Computed properties of ReTe2 (P-6m2)

ReTe2 was derived from MoTe2 (P-6m2) by replacing Mo by Re.

Structure relaxed by r2SCAN+rVV10 in the program VASP. Also run on that structure: the hybrid HSE06 (VASP) and optB88-vdW (Quantum ESPRESSO). Relaxed separately: rev-vdW-DF2 (VASP).

Computing times, on virtual CPUs of a shared AMD EPYC server
Method | k-points | One run
r2SCAN+rVV10 (VASP) | 11×11×2 | not given
rev-vdW-DF2 (VASP) | 11×11×2 | not given
optB88-vdW (Quantum ESPRESSO) | 11×11×2 | 4.1 min on 4 CPUs
r2SCAN (GPAW) | 11×11×2 | not given
mBEEF (VASP) | 11×11×2 | not given
HSE06 (VASP) | 10×10×2 | not given
One run is the wall time to compute the 9-atom cell from scratch, at fixed geometry with those k-points, plus any analysis of its bands, orbitals and charges, which differs between methods. HSE06 (VASP) takes its exact exchange from every second k-point along each axis.

A machine-learned potential finds that this structure, once disturbed, distorts and gains at least 103 meV per atom. HSE06 tends to make a metal's bands too wide and its moments too large, so a GGA is often nearer to measurement. The density of states is a broadened average over interpolated bands, and can be 20% or more from the value at the Fermi level itself.

The crystal is hexagonal (P-6m2). Its primitive cell in extended XYZ format, in Å:
9
Lattice="3.6882 0 0 -1.8441 3.194 0 0 0 21.0246" pbc="T T T"
Re 0 0 0
Re 0 2.129 6.74
Re 0 2.129 14.285
Te 0 0 5.096
Te 0 0 15.929
Te 0 0 8.382
Te 0 0 12.642
Te 0 2.129 1.643
Te 0 2.129 19.381

Property | Method and value
Formation energy (eV/atom) | r2SCAN+rVV10 gives 0.176, rev-vdW-DF2 gives 0.228
Volume per atom (Å³) | r2SCAN+rVV10 gives 27.52, rev-vdW-DF2 gives 27.15
Density of states at E_F (states/eV per atom) | r2SCAN+rVV10 gives 0.69, HSE06 gives 0.30, rev-vdW-DF2 gives 0.90, optB88-vdW gives 0.80
Highest phonon at Γ (cm⁻¹) | rev-vdW-DF2 gives 215

It has no band gap in r2SCAN+rVV10, and the states at the Fermi level are mainly Re d. It has none in HSE06 either. In Quantum ESPRESSO, rev-vdW-DF2 gives a formation energy of 0.282 eV/atom (while in VASP it gives 0.228 eV/atom).

At 0 K, rev-vdW-DF2 finds no imaginary vibration at the zone centre. In r2SCAN+rVV10 it is unstable against its elements.